Relaxed structures: NaMgP

In NaMgP, a fraction x of the P atoms was replaced by Sb. Every composition used one cell of 12 atoms with 4 of these sites, and the atoms and the lattice relaxed.

NaMgP (Cmc21), relaxed in r2SCAN:
{"group": "Cmc2_1", "cell": {"a": 4.292, "b": 7.431, "c": 9.341}, "sites": [["Mg", "4a", 0, 0.4999, 0.956], ["Na", "4a", 0, 0.1666, 0.7341], ["P", "4a", 0, 0.1667, 0.4192]]}

NaMgP (Cmc21), relaxed in PBEsol:
{"group": "Cmc2_1", "cell": {"a": 4.285, "b": 7.417, "c": 9.267}, "sites": [["Mg", "4a", 0, 0.4999, 0.9581], ["Na", "4a", 0, 0.1666, 0.7332], ["P", "4a", 0, 0.1667, 0.4179]]}

Na4Mg4SbP3 (Cm), relaxed in PBEsol:
{"group": "Cm", "cell": {"a": 20.198, "b": 4.395, "c": 7.615, "beta": 111.72}, "sites": [["Mg", "2a", 0.2318, 0, 0.2526], ["Mg", "2a", 0.2327, 0.5, 0.7112], ["Mg", "2a", 0.4739, 0, 0.4765], ["Mg", "2a", 0.4813, 0.5, 0.9792], ["Na", "2a", 0.1121, 0, 0.7597], ["Na", "2a", 0.1144, 0.5, 0.2948], ["Na", "2a", 0.3688, 0, 0.7125], ["Na", "2a", 0.3708, 0.5, 0.1974], ["P", "2a", 0.2104, 0, 0.5482], ["P", "2a", 0.456, 0.5, 0.6238], ["P", "2a", 0.462, 0, 0.1294], ["Sb", "2a", 0.2041, 0.5, 0.0333]]}

Na2Mg2SbP (Cm), relaxed in PBEsol:
{"group": "Cm", "cell": {"a": 20.473, "b": 4.503, "c": 7.805, "beta": 111.67}, "sites": [["Mg", "2a", 0.0156, 0, 0.9988], ["Mg", "2a", 0.0246, 0.5, 0.5437], ["Mg", "2a", 0.2665, 0.5, 0.7443], ["Mg", "2a", 0.2725, 0, 0.2977], ["Na", "2a", 0.1306, 0, 0.8157], ["Na", "2a", 0.136, 0.5, 0.2718], ["Na", "2a", 0.3829, 0.5, 0.2268], ["Na", "2a", 0.384, 0, 0.7127], ["P", "2a", 0.0358, 0.5, 0.873], ["P", "2a", 0.2928, 0.5, 0.4571], ["Sb", "2a", 0.0493, 0, 0.3779], ["Sb", "2a", 0.2911, 0, 0.962]]}

Na4Mg4Sb3P (Cm), relaxed in PBEsol:
{"group": "Cm", "cell": {"a": 20.795, "b": 4.625, "c": 8.007, "beta": 112.2}, "sites": [["Mg", "2a", 0.0127, 0, 0.0162], ["Mg", "2a", 0.0215, 0.5, 0.5181], ["Mg", "2a", 0.271, 0, 0.2917], ["Mg", "2a", 0.2725, 0.5, 0.7517], ["Na", "2a", 0.1335, 0, 0.8081], ["Na", "2a", 0.1378, 0.5, 0.2927], ["Na", "2a", 0.3793, 0, 0.7001], ["Na", "2a", 0.3812, 0.5, 0.2327], ["P", "2a", 0.2892, 0.5, 0.4529], ["Sb", "2a", 0.0392, 0.5, 0.873], ["Sb", "2a", 0.0492, 0, 0.3805], ["Sb", "2a", 0.2945, 0, 0.9639]]}

NaMgSb (Cmc21), relaxed in r2SCAN:
{"group": "Cmc2_1", "cell": {"a": 4.76, "b": 8.241, "c": 9.909}, "sites": [["Mg", "4a", 0, 0.0001, 0.4559], ["Na", "4a", 0, 0.3334, 0.2365], ["Sb", "4a", 0, 0.3333, 0.9169]]}

NaMgSb (Cmc21), relaxed in PBEsol:
{"group": "Cmc2_1", "cell": {"a": 4.745, "b": 8.21, "c": 9.766}, "sites": [["Mg", "4a", 0, 0.0003, 0.4599], ["Na", "4a", 0, 0.3335, 0.2353], ["Sb", "4a", 0, 0.3332, 0.914]]}
